Relaxed structures: Ti6Pt7Al16

In Ti6Pt7Al16, one Ti atom in 6 was replaced by Zr, Nb or Hf. All runs used one cell of 29 atoms, in which the atoms and the lattice relaxed.

Ti6Pt7Al16 (Fm-3m), relaxed in r2SCAN:
{"group": "Fm-3m", "cell": {"a": 12.158}, "sites": [["Al", "32f", 0.1201, 0.1201, 0.1201], ["Al", "32f", 0.1611, 0.1611, 0.3389], ["Pt", "4a", 0, 0, 0], ["Pt", "24d", 0, 0.25, 0.25], ["Ti", "24e", 0, 0, 0.3269]]}

Ti6Pt7Al16 (Fm-3m), relaxed in PBEsol:
{"group": "Fm-3m", "cell": {"a": 12.132}, "sites": [["Al", "32f", 0.1202, 0.1202, 0.1202], ["Al", "32f", 0.1597, 0.1597, 0.3403], ["Pt", "4a", 0, 0, 0], ["Pt", "24d", 0, 0.25, 0.25], ["Ti", "24e", 0, 0, 0.3265]]}

Ti6Pt7Al16 (Fm-3m), relaxed in HSE06:
{"group": "Fm-3m", "cell": {"a": 12.147}, "sites": [["Al", "32f", 0.1201, 0.1201, 0.1201], ["Al", "32f", 0.1601, 0.1601, 0.3399], ["Pt", "4a", 0, 0, 0], ["Pt", "24d", 0, 0.25, 0.25], ["Ti", "24e", 0, 0, 0.3293]]}

Zr substituting for Ti in Ti6Pt7Al16 (Fm-3m), 1 in 6, relaxed in r2SCAN:
{"group": "I4mm", "cell": {"a": 8.65, "c": 12.117}, "sites": [["Al", "8d", 0, 0.2383, 0.8809], ["Al", "8d", 0, 0.2435, 0.1199], ["Al", "8d", 0, 0.3204, 0.6619], ["Al", "8d", 0, 0.3277, 0.3386], ["Pt", "2a", 0, 0, 0.0044], ["Pt", "4b", 0, 0.5, 0.002], ["Pt", "8c", 0.2483, 0.2483, 0.7509], ["Ti", "2a", 0, 0, 0.6728], ["Ti", "8c", 0.1721, 0.1721, 0.4999], ["Zr", "2a", 0, 0, 0.3103]]}

Zr substituting for Ti in Ti6Pt7Al16 (Fm-3m), 1 in 6, relaxed in PBEsol:
{"group": "I4mm", "cell": {"a": 8.629, "c": 12.091}, "sites": [["Al", "8d", 0, 0.2383, 0.8809], ["Al", "8d", 0, 0.2438, 0.12], ["Al", "8d", 0, 0.3175, 0.6605], ["Al", "8d", 0, 0.3252, 0.34], ["Pt", "2a", 0, 0, 0.0049], ["Pt", "4b", 0, 0.5, 0.002], ["Pt", "8c", 0.2485, 0.2485, 0.7509], ["Ti", "2a", 0, 0, 0.6727], ["Ti", "8c", 0.1726, 0.1726, 0.4998], ["Zr", "2a", 0, 0, 0.3101]]}

Zr substituting for Ti in Ti6Pt7Al16 (Fm-3m), 1 in 6, relaxed in HSE06:
{"group": "I4mm", "cell": {"a": 8.649, "c": 12.085}, "sites": [["Al", "8d", 0, 0.2383, 0.881], ["Al", "8d", 0, 0.2439, 0.1196], ["Al", "8d", 0, 0.3182, 0.661], ["Al", "8d", 0, 0.3253, 0.34], ["Pt", "2a", 0, 0, 0.0047], ["Pt", "4b", 0, 0.5, 0.0022], ["Pt", "8c", 0.2485, 0.2485, 0.7508], ["Ti", "2a", 0, 0, 0.6712], ["Ti", "8c", 0.1697, 0.1697, 0.5], ["Zr", "2a", 0, 0, 0.3103]]}

Nb substituting for Ti in Ti6Pt7Al16 (Fm-3m), 1 in 6, relaxed in r2SCAN:
{"group": "I4mm", "cell": {"a": 8.603, "c": 12.129}, "sites": [["Al", "8d", 0, 0.2393, 0.8811], ["Al", "8d", 0, 0.2411, 0.1209], ["Al", "8d", 0, 0.3228, 0.6616], ["Al", "8d", 0, 0.3255, 0.3373], ["Nb", "2a", 0, 0, 0.3172], ["Pt", "2a", 0, 0, 0.003], ["Pt", "4b", 0, 0.5, 0.4997], ["Pt", "8c", 0.2487, 0.2487, 0.7508], ["Ti", "2a", 0, 0, 0.6762], ["Ti", "8c", 0.1725, 0.1725, 0.4994]]}

Nb substituting for Ti in Ti6Pt7Al16 (Fm-3m), 1 in 6, relaxed in PBEsol:
{"group": "I4mm", "cell": {"a": 8.584, "c": 12.102}, "sites": [["Al", "8d", 0, 0.2394, 0.881], ["Al", "8d", 0, 0.2416, 0.1209], ["Al", "8d", 0, 0.3197, 0.6601], ["Al", "8d", 0, 0.3223, 0.3389], ["Nb", "2a", 0, 0, 0.3146], ["Pt", "2a", 0, 0, 0.0034], ["Pt", "4b", 0, 0.5, 0.4997], ["Pt", "8c", 0.2488, 0.2488, 0.7508], ["Ti", "2a", 0, 0, 0.6775], ["Ti", "8c", 0.1726, 0.1726, 0.4995]]}

Nb substituting for Ti in Ti6Pt7Al16 (Fm-3m), 1 in 6, relaxed in HSE06:
{"group": "I4mm", "cell": {"a": 8.593, "c": 12.117}, "sites": [["Al", "8d", 0, 0.2391, 0.8811], ["Al", "8d", 0, 0.241, 0.1206], ["Al", "8d", 0, 0.3216, 0.661], ["Al", "8d", 0, 0.3247, 0.3379], ["Nb", "2a", 0, 0, 0.3219], ["Pt", "2a", 0, 0, 0.0028], ["Pt", "4b", 0, 0.5, 0.4997], ["Pt", "8c", 0.2491, 0.2491, 0.7507], ["Ti", "2a", 0, 0, 0.6735], ["Ti", "8c", 0.171, 0.171, 0.4994]]}

Hf substituting for Ti in Ti6Pt7Al16 (Fm-3m), 1 in 6, relaxed in r2SCAN:
{"group": "I4mm", "cell": {"a": 8.642, "c": 12.113}, "sites": [["Al", "8d", 0, 0.2387, 0.8808], ["Al", "8d", 0, 0.2429, 0.1199], ["Al", "8d", 0, 0.3205, 0.6617], ["Al", "8d", 0, 0.3273, 0.3387], ["Hf", "2a", 0, 0, 0.3138], ["Pt", "2a", 0, 0, 0.0035], ["Pt", "4b", 0, 0.5, 0.0018], ["Pt", "8c", 0.2491, 0.2491, 0.7507], ["Ti", "2a", 0, 0, 0.6742], ["Ti", "8c", 0.1713, 0.1713, 0.4995]]}

Hf substituting for Ti in Ti6Pt7Al16 (Fm-3m), 1 in 6, relaxed in PBEsol:
{"group": "I4mm", "cell": {"a": 8.622, "c": 12.091}, "sites": [["Al", "8d", 0, 0.2386, 0.8807], ["Al", "8d", 0, 0.2431, 0.12], ["Al", "8d", 0, 0.3176, 0.6603], ["Al", "8d", 0, 0.3251, 0.34], ["Hf", "2a", 0, 0, 0.3143], ["Pt", "2a", 0, 0, 0.004], ["Pt", "4b", 0, 0.5, 0.0019], ["Pt", "8c", 0.2492, 0.2492, 0.7507], ["Ti", "2a", 0, 0, 0.6736], ["Ti", "8c", 0.1718, 0.1718, 0.4993]]}

Hf substituting for Ti in Ti6Pt7Al16 (Fm-3m), 1 in 6, relaxed in HSE06:
{"group": "I4mm", "cell": {"a": 8.643, "c": 12.087}, "sites": [["Al", "8d", 0, 0.2385, 0.8809], ["Al", "8d", 0, 0.2434, 0.1196], ["Al", "8d", 0, 0.3182, 0.6609], ["Al", "8d", 0, 0.3255, 0.34], ["Hf", "2a", 0, 0, 0.3138], ["Pt", "2a", 0, 0, 0.004], ["Pt", "4b", 0, 0.5, 0.0021], ["Pt", "8c", 0.2492, 0.2492, 0.7507], ["Ti", "2a", 0, 0, 0.6719], ["Ti", "8c", 0.1691, 0.1691, 0.4996]]}
